Crystal record: Y4Hf3Ti3O18 (Cm)

The starting structure is that of La2Ti3O9 (C2/m), with La replaced by Y and half of the Ti replaced by Hf in one ordered arrangement.

r2SCAN: meta-GGA DFT (VASP), gave the structure
G0W0@r2SCAN: many-body GW (VASP), at the r2SCAN geometry

Computing times, on virtual CPUs of a shared AMD EPYC server
Method | k-points | One run
r2SCAN (VASP) | 4×4×4 | not given
r2SCAN (GPAW) | 4×4×4 | 34 min on 8 CPUs
r2SCAN+rVV10 (VASP) | 4×4×4 | not given
r2SCAN0 (VASP) | 2×2×2 | not given
HSE06 (VASP) | 3×3×3 | not given
G0W0@r2SCAN (VASP) | 2×2×2 | not given
One run is the wall time to compute the 28-atom cell from scratch, at fixed geometry with those k-points, plus any analysis of its bands, orbitals and charges, which differs between methods. Semilocal runs correct the energies, forces and stresses of HSE06 (VASP) for a coarse k-mesh, and a single run's time leaves them out.

A machine-learned potential finds that this structure, once disturbed, distorts and gains at least 44 meV per atom. The G0W0@r2SCAN gap is rough, as its basis and k-mesh aren't fully converged.

Property | r2SCAN | G0W0@r2SCAN
Band gap (eV) | 2.97 | 4.42
Formation energy (eV/atom) | −3.650 | n/a
Volume per atom (Å³) | 12.95 | n/a

In r2SCAN the gap is nearly direct; the valence edge is mainly O p; the conduction edge is mainly Ti d.

At 0 K, the machine-learned potential MACE-MPA-0 finds it unstable, with imaginary vibration at the zone centre (down to 161i cm⁻¹).

data_Y4Hf3Ti3O18
_symmetry_space_group_name_H-M 'Cm'
_symmetry_Int_Tables_number 8
_cell_length_a 16.648
_cell_length_b 5.547
_cell_length_c 9.618
_cell_angle_alpha 90
_cell_angle_beta 125.29
_cell_angle_gamma 90
loop_
_atom_site_label
_atom_site_fract_x
_atom_site_fract_y
_atom_site_fract_z
O1 0.9924 0 0.4845
O2 0.1993 0 0.408
O3 0.3652 0 0.2209
O4 0.0183 0.2368 0.215
O5 0.3545 0.2246 0.453
O6 0.4924 0 0.9718
O7 0.1545 0.2551 0.1147
O8 0.3405 0.2455 0.8798
O9 0.4925 0.2564 0.7641
O10 0.1338 0.2807 0.5442
O11 0.6459 0 0.8137
O12 0.8016 0 0.6037
Ti1 0.0785 0 0.4131
Ti2 0.5912 0 0.9389
Ti3 0.9194 0 0.5802
Y1 0.0041 0 0.997
Y2 0.3531 0 0.6769
Y3 0.5026 0 0.5316
Y4 0.6554 0 0.3401
Hf1 0.2582 0 0.2599
Hf2 0.4119 0 0.0737
Hf3 0.7405 0 0.7442